Crystal record: Co3Pt2Pd2 (I4/mmm)

This crystal was derived from Co3Pt2Ni2 (I4/mmm; itself made from Ni by substitution) by replacing Ni by Pd.

Structure relaxed by PBE in the program VASP. Relaxed separately: the machine-learned potential PET-OMat-S and r2SCAN (VASP).

Computing times, on virtual CPUs of a shared server
Method | k-points | One run
PBE (VASP) | 14×14×14 | 3.4 min on 12 CPUs
r2SCAN (VASP) | 14×14×14 | 6.8 min on 16 CPUs
PET-OMat-S | n/a | under 1 s on 1 CPU
One run is the wall time to compute the 7-atom cell from scratch, at fixed geometry with those k-points, plus any analysis of its bands, orbitals and charges, which differs between methods.

A machine-learned potential finds that this structure, once disturbed, distorts and gains at least 11 meV per atom. The density of states is a broadened average over interpolated bands, and can be 20% or more from the value at the Fermi level itself. Bulk Co3Pt2Pd2 was computed with parallel spins. At its relaxed geometry under PBE, the lower of two antiparallel starts ends within 15 meV per magnetic atom, so the true order is left open.

data_Co3Pt2Pd2
_symmetry_space_group_name_H-M 'I4/mmm'
_symmetry_Int_Tables_number 139
_cell_length_a 2.708
_cell_length_b 2.708
_cell_length_c 25.971
_cell_angle_alpha 90
_cell_angle_beta 90
_cell_angle_gamma 90
loop_
_atom_site_label
_atom_site_fract_x
_atom_site_fract_y
_atom_site_fract_z
Co1 0 0 0.44
Co2 0 0 0
Pd1 0 0 0.2901
Pt1 0 0 0.1296

At 0 K, PET-OMat-S finds no imaginary vibration at the zone centre.

Property | Method and value
Spin moment per atom (μB) | PBE gives 0.92, r2SCAN gives 1.03
Volume per atom (Å³) | PBE gives 13.61, PET-OMat-S gives 13.57, r2SCAN gives 13.40
Bulk modulus (GPa) | PET-OMat-S gives 192
Density of states at E_F (states/eV per atom) | PBE gives 1.18, r2SCAN gives 0.94

It has no band gap in PBE, and the states at the Fermi level are mainly Co d, Pd d and Pt d.